Computed properties of WZr3S4Se2Te2 (P3m1)

WZr3S4Se2Te2 was derived from WMo3S4Se2Te2 (P3m1) by rearranging the Se and Te atoms into a pattern of space group P3m1, then replacing Mo by Zr.

r2SCAN+D3(BJ): meta-GGA DFT (VASP), gave the structure
rev-vdW-DF2: plane-wave DFT (VASP), relaxed for itself

Computing times, on virtual CPUs of a shared Intel Xeon server
Method | k-points | One run
r2SCAN+D3(BJ) (VASP) | 12×12×1 | 6.4 min on 16 CPUs
rev-vdW-DF2 (VASP) | 12×12×1 | 3.4 min on 16 CPUs
One run is the wall time to compute the 24-atom cell from scratch, at fixed geometry with those k-points, plus any analysis of its bands, orbitals and charges, which differs between methods.

The formation energy's elemental references include the S8 molecule. The density of states is a broadened average over interpolated bands, and can be 20% or more from the value at the Fermi level itself.

The crystal is trigonal (P3m1). Its primitive cell in POSCAR format:
WZr3S4Se2Te2
1.0
3.5387 0 0
-1.7694 3.0646 0
0 0 52.3622
S Se Te Zr W
8 4 4 6 2
Direct
0.3333 0.6667 0.0262
0.3333 0.6667 0.5257
0.3333 0.6667 0.2185
0.3333 0.6667 0.7181
0.3333 0.6667 0.2784
0.3333 0.6667 0.778
0.3333 0.6667 0.4702
0.3333 0.6667 0.9707
0 0 0.0856
0 0 0.5849
0 0 0.3367
0 0 0.9113
0 0 0.1565
0 0 0.6559
0 0 0.8403
0 0 0.4076
0 0 0.2485
0 0 0.7481
0.3333 0.6667 0.1171
0.3333 0.6667 0.6165
0.3333 0.6667 0.3682
0.3333 0.6667 0.8797
0 0 0.9985
0 0 0.498

Method | Formation energy (eV/atom) | Volume per atom (Å³) | Density of states within 0.4 eV of E_F (states/eV per atom)
r2SCAN+D3(BJ) | −1.092 | 23.66 | 0.48
rev-vdW-DF2 | −0.999 | 23.20 | 0.61

It has no band gap in r2SCAN+D3(BJ).